Relaxed structures: BaPdSn2

In BaPdSn2, every Ba atom was replaced by Ca or Sr. Each began in the structure of BaPdSn2, and the atoms and the lattice relaxed within its symmetry.

BaPdSn2 (Cmcm), relaxed in r2SCAN+SOC (our DFT code):
{"group": "Cmcm", "cell": {"a": 4.863, "b": 19.573, "c": 4.718}, "sites": [["Ba", "4c", 0, 0.1094, 0.25], ["Pd", "4c", 0, 0.3191, 0.25], ["Sn", "4c", 0, 0.2501, 0.75], ["Sn", "4c", 0, 0.4568, 0.25]]}

BaPdSn2 (Cmcm), relaxed in OFR2 (VASP):
{"group": "Cmcm", "cell": {"a": 4.805, "b": 19.383, "c": 4.682}, "sites": [["Ba", "4c", 0, 0.1092, 0.25], ["Pd", "4c", 0, 0.3194, 0.25], ["Sn", "4c", 0, 0.2499, 0.75], ["Sn", "4c", 0, 0.4569, 0.25]]}

BaPdSn2 (Cmcm), relaxed in HSEsol (our DFT code):
{"group": "Cmcm", "cell": {"a": 4.771, "b": 19.408, "c": 4.649}, "sites": [["Ba", "4c", 0, 0.1096, 0.25], ["Pd", "4c", 0, 0.3195, 0.25], ["Sn", "4c", 0, 0.2499, 0.75], ["Sn", "4c", 0, 0.4571, 0.25]]}

CaPdSn2 (Cmcm), unstable to distortion according to a learned potential, relaxed in r2SCAN (our DFT code):
{"group": "Cmcm", "cell": {"a": 4.428, "b": 20.194, "c": 4.426}, "sites": [["Ca", "4c", 0, 0.1111, 0.25], ["Pd", "4c", 0, 0.3287, 0.25], ["Sn", "4c", 0, 0.2504, 0.75], ["Sn", "4c", 0, 0.4579, 0.25]]}

CaPdSn2 (Cmcm), unstable to distortion according to a learned potential, relaxed in PBEsol (our DFT code):
{"group": "Cmcm", "cell": {"a": 4.357, "b": 20.161, "c": 4.406}, "sites": [["Ca", "4c", 0, 0.1121, 0.75], ["Pd", "4c", 0, 0.3293, 0.75], ["Sn", "4c", 0, 0.2509, 0.25], ["Sn", "4c", 0, 0.4578, 0.75]]}

CaPdSn2 (Cmcm), unstable to distortion according to a learned potential, relaxed in HSE06 (our DFT code):
{"group": "Cmcm", "cell": {"a": 4.403, "b": 20.437, "c": 4.387}, "sites": [["Ca", "4c", 0, 0.1111, 0.25], ["Pd", "4c", 0, 0.33, 0.25], ["Sn", "4c", 0, 0.2497, 0.75], ["Sn", "4c", 0, 0.4582, 0.25]]}

CaPdSn2 (Cmcm), unstable to distortion according to a learned potential, relaxed in HSEsol (our DFT code):
{"group": "Cmcm", "cell": {"a": 4.356, "b": 20.208, "c": 4.35}, "sites": [["Ca", "4c", 0, 0.1112, 0.25], ["Pd", "4c", 0, 0.3298, 0.25], ["Sn", "4c", 0, 0.2498, 0.75], ["Sn", "4c", 0, 0.4581, 0.25]]}

SrPdSn2 (Cmcm), relaxed in PBEsol (our DFT code):
{"group": "Cmcm", "cell": {"a": 4.592, "b": 19.637, "c": 4.545}, "sites": [["Pd", "4c", 0, 0.324, 0.25], ["Sn", "4c", 0, 0.2501, 0.75], ["Sn", "4c", 0, 0.4572, 0.25], ["Sr", "4c", 0, 0.1106, 0.25]]}

SrPdSn2 (Cmcm), relaxed in r2SCAN+SOC (our DFT code):
{"group": "Cmcm", "cell": {"a": 4.654, "b": 19.758, "c": 4.57}, "sites": [["Pd", "4c", 0, 0.3235, 0.25], ["Sn", "4c", 0, 0.25, 0.75], ["Sn", "4c", 0, 0.4573, 0.25], ["Sr", "4c", 0, 0.11, 0.25]]}

SrPdSn2 (Cmcm), relaxed in OFR2 (VASP):
{"group": "Cmcm", "cell": {"a": 4.609, "b": 19.617, "c": 4.545}, "sites": [["Pd", "4c", 0, 0.3236, 0.25], ["Sn", "4c", 0, 0.2501, 0.75], ["Sn", "4c", 0, 0.4573, 0.25], ["Sr", "4c", 0, 0.1095, 0.25]]}

SrPdSn2 (Cmcm), relaxed in HSE06 (our DFT code):
{"group": "Cmcm", "cell": {"a": 4.614, "b": 19.975, "c": 4.538}, "sites": [["Pd", "4c", 0, 0.3245, 0.25], ["Sn", "4c", 0, 0.2497, 0.75], ["Sn", "4c", 0, 0.4578, 0.25], ["Sr", "4c", 0, 0.1097, 0.25]]}

SrPdSn2 (Cmcm), relaxed in HSEsol (our DFT code):
{"group": "Cmcm", "cell": {"a": 4.561, "b": 19.728, "c": 4.498}, "sites": [["Pd", "4c", 0, 0.3244, 0.25], ["Sn", "4c", 0, 0.2497, 0.75], ["Sn", "4c", 0, 0.4578, 0.25], ["Sr", "4c", 0, 0.1098, 0.25]]}

CaPdSn2 (Cmcm), held on the lattice of BaPdSn2, relaxed in r2SCAN (our DFT code):
{"group": "Cmcm", "cell": {"a": 4.866, "b": 19.583, "c": 4.718}, "sites": [["Ca", "4c", 0, 0.1149, 0.25], ["Pd", "4c", 0, 0.3202, 0.25], ["Sn", "4c", 0, 0.2496, 0.75], ["Sn", "4c", 0, 0.4559, 0.25]]}

CaPdSn2 (Cmcm), held on the lattice of BaPdSn2, relaxed in PBEsol (our DFT code):
{"group": "Cmcm", "cell": {"a": 4.788, "b": 19.343, "c": 4.689}, "sites": [["Ca", "4c", 0, 0.1151, 0.25], ["Pd", "4c", 0, 0.3204, 0.25], ["Sn", "4c", 0, 0.2497, 0.75], ["Sn", "4c", 0, 0.4561, 0.25]]}

CaPdSn2 (Cmcm), held on the lattice of BaPdSn2, relaxed in HSE06 (our DFT code):
{"group": "Cmcm", "cell": {"a": 4.835, "b": 19.676, "c": 4.689}, "sites": [["Ca", "4c", 0, 0.1147, 0.25], ["Pd", "4c", 0, 0.3215, 0.25], ["Sn", "4c", 0, 0.2501, 0.75], ["Sn", "4c", 0, 0.4566, 0.25]]}

CaPdSn2 (Cmcm), held on the lattice of BaPdSn2, relaxed in HSEsol (our DFT code):
{"group": "Cmcm", "cell": {"a": 4.771, "b": 19.409, "c": 4.649}, "sites": [["Ca", "4c", 0, 0.1148, 0.25], ["Pd", "4c", 0, 0.3211, 0.25], ["Sn", "4c", 0, 0.2501, 0.75], ["Sn", "4c", 0, 0.4565, 0.25]]}
